Relaxed structures: In2O3

In In2O3, every In atom was replaced by Sc, Ga or Y. Each began in the structure of In2O3, and the atoms and the lattice relaxed within its symmetry.

Sc2O3 (R-3c), held on the lattice of In2O3, relaxed in PBEsol (Quantum ESPRESSO):
{"group": "R-3c", "cell": {"a": 5.501, "c": 14.496}, "sites": [["O", "18e", 0, 0.298, 0.25], ["Sc", "12c", 0, 0, 0.1448]]}
